Relaxed structures: Rh7Ni2

In Rh7Ni2, one Ni atom in 6 was replaced by Fe, Co or Pt. All runs used one cell of 27 atoms, in which the atoms and the lattice relaxed.

Fe substituting for Ni in Rh7Ni2 (P-31m), 1 in 6, spin-polarized, relaxed in r2SCAN:
{"group": "R32", "cell": {"a": 7.979, "c": 19.463}, "sites": [["Fe", "3b", 0, 0, 0.5], ["Ni", "6c", 0, 0, 0.1666], ["Ni", "9e", 0, 0.3323, 0.5], ["Rh", "9e", 0, 0.6673, 0.5], ["Rh", "18f", 0.1107, 0.2216, 0.7241], ["Rh", "18f", 0.1108, 0.222, 0.3906], ["Rh", "18f", 0.1108, 0.2223, 0.0575]]}

Fe substituting for Ni in Rh7Ni2 (P-31m), 1 in 6, spin-polarized, relaxed in PBEsol:
{"group": "R32", "cell": {"a": 7.933, "c": 19.256}, "sites": [["Fe", "3b", 0, 0, 0.5], ["Ni", "6c", 0, 0, 0.1667], ["Ni", "9e", 0, 0.3316, 0.5], ["Rh", "9e", 0, 0.6685, 0.5], ["Rh", "18f", 0.1099, 0.2215, 0.3907], ["Rh", "18f", 0.1104, 0.2219, 0.0569], ["Rh", "18f", 0.1107, 0.2217, 0.7238]]}

Fe substituting for Ni in Rh7Ni2 (P-31m), 1 in 6, spin-polarized, relaxed in r2SCAN+rVV10:
{"group": "R32", "cell": {"a": 7.952, "c": 19.387}, "sites": [["Fe", "3b", 0, 0, 0.5], ["Ni", "6c", 0, 0, 0.1666], ["Ni", "9e", 0, 0.3322, 0.5], ["Rh", "9e", 0, 0.6672, 0.5], ["Rh", "18f", 0.1107, 0.2217, 0.724], ["Rh", "18f", 0.1107, 0.222, 0.3906], ["Rh", "18f", 0.1108, 0.2223, 0.0575]]}

Fe substituting for Ni in Rh7Ni2 (P-31m), 1 in 6, spin-polarized, relaxed in HSE06 (doubtful):
{"group": "R32", "cell": {"a": 7.977, "c": 19.623}, "sites": [["Fe", "3b", 0, 0, 0.5], ["Ni", "6c", 0, 0, 0.1673], ["Ni", "9e", 0, 0.3354, 0.5], ["Rh", "9e", 0, 0.6685, 0.5], ["Rh", "18f", 0.1095, 0.887, 0.724], ["Rh", "18f", 0.1097, 0.5544, 0.0582], ["Rh", "18f", 0.1106, 0.5557, 0.7248]]}

Co substituting for Ni in Rh7Ni2 (P-31m), 1 in 6, spin-polarized, relaxed in r2SCAN:
{"group": "R32", "cell": {"a": 7.972, "c": 19.459}, "sites": [["Co", "3b", 0, 0, 0.5], ["Ni", "6c", 0, 0, 0.1666], ["Ni", "9e", 0, 0.3319, 0.5], ["Rh", "9e", 0, 0.6691, 0.5], ["Rh", "18f", 0.11, 0.2215, 0.3908], ["Rh", "18f", 0.1104, 0.2219, 0.0574], ["Rh", "18f", 0.1108, 0.2217, 0.7241]]}

Co substituting for Ni in Rh7Ni2 (P-31m), 1 in 6, spin-polarized, relaxed in PBEsol:
{"group": "R32", "cell": {"a": 7.928, "c": 19.252}, "sites": [["Co", "3b", 0, 0, 0.5], ["Ni", "6c", 0, 0, 0.1667], ["Ni", "9e", 0, 0.3318, 0.5], ["Rh", "9e", 0, 0.6692, 0.5], ["Rh", "18f", 0.1099, 0.2214, 0.3906], ["Rh", "18f", 0.1105, 0.2218, 0.0569], ["Rh", "18f", 0.1107, 0.2218, 0.7239]]}

Co substituting for Ni in Rh7Ni2 (P-31m), 1 in 6, spin-polarized, relaxed in r2SCAN+rVV10:
{"group": "R32", "cell": {"a": 7.945, "c": 19.382}, "sites": [["Co", "3b", 0, 0, 0.5], ["Ni", "6c", 0, 0, 0.1666], ["Ni", "9e", 0, 0.3319, 0.5], ["Rh", "9e", 0, 0.669, 0.5], ["Rh", "18f", 0.1099, 0.2215, 0.3908], ["Rh", "18f", 0.1104, 0.222, 0.0574], ["Rh", "18f", 0.1108, 0.2218, 0.724]]}

Co substituting for Ni in Rh7Ni2 (P-31m), 1 in 6, spin-polarized, relaxed in HSE06:
{"group": "R32", "cell": {"a": 7.969, "c": 19.668}, "sites": [["Co", "3b", 0, 0, 0.5], ["Ni", "6c", 0, 0, 0.1669], ["Ni", "9e", 0, 0.3331, 0.5], ["Rh", "9e", 0, 0.6673, 0.5], ["Rh", "18f", 0.1081, 0.5553, 0.0576], ["Rh", "18f", 0.1094, 0.8862, 0.7245], ["Rh", "18f", 0.1099, 0.5566, 0.7247]]}

Pt substituting for Ni in Rh7Ni2 (P-31m), 1 in 6, spin-polarized, relaxed in r2SCAN:
{"group": "R32", "cell": {"a": 7.992, "c": 19.559}, "sites": [["Ni", "6c", 0, 0, 0.1665], ["Ni", "9e", 0, 0.3352, 0.5], ["Pt", "3b", 0, 0, 0.5], ["Rh", "9e", 0, 0.6599, 0.5], ["Rh", "18f", 0.1087, 0.5546, 0.0557], ["Rh", "18f", 0.1099, 0.2224, 0.724], ["Rh", "18f", 0.1103, 0.2212, 0.0572]]}

Pt substituting for Ni in Rh7Ni2 (P-31m), 1 in 6, spin-polarized, relaxed in PBEsol:
{"group": "R32", "cell": {"a": 7.951, "c": 19.359}, "sites": [["Ni", "6c", 0, 0, 0.1667], ["Ni", "9e", 0, 0.335, 0.5], ["Pt", "3b", 0, 0, 0.5], ["Rh", "9e", 0, 0.6609, 0.5], ["Rh", "18f", 0.1092, 0.5546, 0.0557], ["Rh", "18f", 0.11, 0.2213, 0.057], ["Rh", "18f", 0.1102, 0.2225, 0.7235]]}

Pt substituting for Ni in Rh7Ni2 (P-31m), 1 in 6, spin-polarized, relaxed in r2SCAN+rVV10:
{"group": "R32", "cell": {"a": 7.965, "c": 19.486}, "sites": [["Ni", "6c", 0, 0, 0.1665], ["Ni", "9e", 0, 0.3352, 0.5], ["Pt", "3b", 0, 0, 0.5], ["Rh", "9e", 0, 0.66, 0.5], ["Rh", "18f", 0.1088, 0.5546, 0.0557], ["Rh", "18f", 0.11, 0.2223, 0.7239], ["Rh", "18f", 0.1103, 0.2213, 0.0572]]}

Pt substituting for Ni in Rh7Ni2 (P-31m), 1 in 6, spin-polarized, relaxed in HSE06:
{"group": "R32", "cell": {"a": 7.989, "c": 19.674}, "sites": [["Ni", "6c", 0, 0, 0.1663], ["Ni", "9e", 0, 0.334, 0.5], ["Pt", "3b", 0, 0, 0.5], ["Rh", "9e", 0, 0.6632, 0.5], ["Rh", "18f", 0.1078, 0.5546, 0.0559], ["Rh", "18f", 0.1095, 0.8886, 0.0575], ["Rh", "18f", 0.1096, 0.555, 0.3919]]}
